AgInTe2 (Pmn21)

AgInTe2 was built from CuInTe2 (Pmn21) by replacing Cu by Ag.

r2SCAN: meta-GGA DFT (our DFT code), gave the structure
PBEsol: plane-wave DFT (our DFT code), relaxed for itself
PET-OMat-S: machine-learned potential, relaxed for itself
r2SCAN+rVV10: meta-GGA DFT (our DFT code), relaxed for itself

Computing times, on virtual CPUs of a shared Intel Xeon server
Method | k-points | One run
r2SCAN (our DFT code) | 8×4×6 | 4.7 min on 2 CPUs
r2SCAN (VASP) | 8×4×6 | not given
PBEsol (our DFT code) | 8×4×6 | 3.8 min on 2 CPUs
r2SCAN+rVV10 (our DFT code) | 8×4×6 | 2.7 min on 2 CPUs
HSE06 (our DFT code) | 8×4×6 | 3.4 min on 12 CPUs
PET-OMat-S | n/a | under 1 s on 1 CPU
One run is the wall time to compute the 8-atom cell from scratch, at fixed geometry with those k-points, plus any analysis of its bands, orbitals and charges, which differs between methods.

The density of states is a broadened average over interpolated bands, and can be 20% or more from the value at the Fermi level itself.

The crystal is orthorhombic (Pmn21). Its primitive cell in extended XYZ format, in Å:
8
Lattice="4.6324 0 0 0 9.1773 0 0 0 6.4688" pbc="T T T"
Ag 0 1.092 0.036
Ag 2.316 8.085 3.27
In 0 5.827 6.236
In 2.316 3.35 3.002
Te 0 3.378 4.755
Te 2.316 5.799 1.521
Te 0 8.107 4.75
Te 2.316 1.071 1.515

At 0 K, PET-OMat-S finds no imaginary vibration in a supercell of 32 atoms.

Property | r2SCAN | PBEsol | PET-OMat-S | r2SCAN+rVV10
Formation energy (eV/atom) | −0.319 | −0.173 | −0.257 | −0.269
Volume per atom (Å³) | 34.38 | 33.21 | 35.42 | 33.68
Bulk modulus (GPa) | n/a | n/a | 34 | n/a
Density of states within 0.4 eV of E_F (states/eV per atom) | 0.07 | 0.12 | n/a | 0.06

It has no band gap in r2SCAN.

A sample of this composition has been made, with a cell that fits I-42d (Guehne et al., 2022).